Relaxed structures: Cd3Zn2S3Se2

In Cd3Zn2S3Se2, every Cd atom was replaced by Be or Mg. Each began in the structure of Cd3Zn2S3Se2, and the atoms and the lattice relaxed within its symmetry.

Cd3Zn2S3Se2 (R3m), relaxed in PBEsol+U (VASP):
{"group": "R3m", "cell": {"a": 4.046, "c": 49.688}, "sites": [["Cd", "3a", 0, 0, 0.0018], ["Cd", "3a", 0, 0, 0.5993], ["Cd", "3a", 0, 0, 0.8005], ["S", "3a", 0, 0, 0.1523], ["S", "3a", 0, 0, 0.3535], ["S", "3a", 0, 0, 0.9513], ["Se", "3a", 0, 0, 0.5464], ["Se", "3a", 0, 0, 0.7477], ["Zn", "3a", 0, 0, 0.198], ["Zn", "3a", 0, 0, 0.3992]]}

Cd3Zn2S3Se2 (R3m), relaxed in mBEEF (VASP):
{"group": "R3m", "cell": {"a": 4.111, "c": 50.655}, "sites": [["Cd", "3a", 0, 0, 0.0017], ["Cd", "3a", 0, 0, 0.5998], ["Cd", "3a", 0, 0, 0.8005], ["S", "3a", 0, 0, 0.1516], ["S", "3a", 0, 0, 0.3529], ["S", "3a", 0, 0, 0.9514], ["Se", "3a", 0, 0, 0.5472], ["Se", "3a", 0, 0, 0.7482], ["Zn", "3a", 0, 0, 0.1977], ["Zn", "3a", 0, 0, 0.3991]]}

Cd3Zn2S3Se2 (R3m), relaxed in LDA (CP2K):
{"group": "R3m", "cell": {"a": 4.034, "c": 49.583}, "sites": [["Cd", "3a", 0, 0, 0.0015], ["Cd", "3a", 0, 0, 0.5995], ["Cd", "3a", 0, 0, 0.8004], ["S", "3a", 0, 0, 0.152], ["S", "3a", 0, 0, 0.353], ["S", "3a", 0, 0, 0.9511], ["Se", "3a", 0, 0, 0.547], ["Se", "3a", 0, 0, 0.7479], ["Zn", "3a", 0, 0, 0.1983], ["Zn", "3a", 0, 0, 0.3992]]}

Be3Zn2S3Se2 (R3m), relaxed in PBEsol (our DFT code):
{"group": "R3m", "cell": {"a": 3.643, "c": 45.205}, "sites": [["Be", "3a", 0, 0, 0.6043], ["Be", "3a", 0, 0, 0.8012], ["Be", "3a", 0, 0, 0.9977], ["S", "3a", 0, 0, 0.1481], ["S", "3a", 0, 0, 0.3449], ["S", "3a", 0, 0, 0.9514], ["Se", "3a", 0, 0, 0.5555], ["Se", "3a", 0, 0, 0.7524], ["Zn", "3a", 0, 0, 0.1988], ["Zn", "3a", 0, 0, 0.3956]]}

Be3Zn2S3Se2 (R3m), relaxed in mBEEF (VASP):
{"group": "R3m", "cell": {"a": 3.672, "c": 45.514}, "sites": [["Be", "3a", 0, 0, 0.6042], ["Be", "3a", 0, 0, 0.801], ["Be", "3a", 0, 0, 0.9973], ["S", "3a", 0, 0, 0.1483], ["S", "3a", 0, 0, 0.3447], ["S", "3a", 0, 0, 0.9514], ["Se", "3a", 0, 0, 0.5558], ["Se", "3a", 0, 0, 0.7523], ["Zn", "3a", 0, 0, 0.1995], ["Zn", "3a", 0, 0, 0.3957]]}

Mg3Zn2S3Se2 (R3m), relaxed in r2SCAN (our DFT code):
{"group": "R3m", "cell": {"a": 4.009, "c": 49.037}, "sites": [["Mg", "3a", 0, 0, 0.0012], ["Mg", "3a", 0, 0, 0.6013], ["Mg", "3a", 0, 0, 0.8013], ["S", "3a", 0, 0, 0.1506], ["S", "3a", 0, 0, 0.3506], ["S", "3a", 0, 0, 0.9511], ["Se", "3a", 0, 0, 0.5487], ["Se", "3a", 0, 0, 0.7487], ["Zn", "3a", 0, 0, 0.1982], ["Zn", "3a", 0, 0, 0.3982]]}

Mg3Zn2S3Se2 (R3m), relaxed in PBEsol+U (VASP):
{"group": "R3m", "cell": {"a": 3.973, "c": 48.68}, "sites": [["Mg", "3a", 0, 0, 0.0015], ["Mg", "3a", 0, 0, 0.6009], ["Mg", "3a", 0, 0, 0.8012], ["S", "3a", 0, 0, 0.1511], ["S", "3a", 0, 0, 0.3515], ["S", "3a", 0, 0, 0.9512], ["Se", "3a", 0, 0, 0.548], ["Se", "3a", 0, 0, 0.7483], ["Zn", "3a", 0, 0, 0.198], ["Zn", "3a", 0, 0, 0.3984]]}

Mg3Zn2S3Se2 (R3m), relaxed in LDA (CP2K):
{"group": "R3m", "cell": {"a": 3.98, "c": 48.565}, "sites": [["Mg", "3a", 0, 0, 0.1989], ["Mg", "3a", 0, 0, 0.399], ["Mg", "3a", 0, 0, 0.9985], ["S", "3a", 0, 0, 0.0488], ["S", "3a", 0, 0, 0.6488], ["S", "3a", 0, 0, 0.8492], ["Se", "3a", 0, 0, 0.2517], ["Se", "3a", 0, 0, 0.4518], ["Zn", "3a", 0, 0, 0.6015], ["Zn", "3a", 0, 0, 0.8017]]}

Mg3Zn2S3Se2 (R3m), held on the lattice of Cd3Zn2S3Se2, relaxed in r2SCAN (our DFT code):
{"group": "R3m", "cell": {"a": 4.091, "c": 50.28}, "sites": [["Mg", "3a", 0, 0, 0.0013], ["Mg", "3a", 0, 0, 0.6013], ["Mg", "3a", 0, 0, 0.8014], ["S", "3a", 0, 0, 0.1507], ["S", "3a", 0, 0, 0.3507], ["S", "3a", 0, 0, 0.9512], ["Se", "3a", 0, 0, 0.5486], ["Se", "3a", 0, 0, 0.7486], ["Zn", "3a", 0, 0, 0.1981], ["Zn", "3a", 0, 0, 0.3981]]}

Mg3Zn2S3Se2 (R3m), held on the lattice of Cd3Zn2S3Se2, relaxed in PBEsol (our DFT code):
{"group": "R3m", "cell": {"a": 4.06, "c": 49.857}, "sites": [["Mg", "3a", 0, 0, 0.0014], ["Mg", "3a", 0, 0, 0.6012], ["Mg", "3a", 0, 0, 0.8014], ["S", "3a", 0, 0, 0.1508], ["S", "3a", 0, 0, 0.3509], ["S", "3a", 0, 0, 0.9512], ["Se", "3a", 0, 0, 0.5484], ["Se", "3a", 0, 0, 0.7484], ["Zn", "3a", 0, 0, 0.1981], ["Zn", "3a", 0, 0, 0.3982]]}
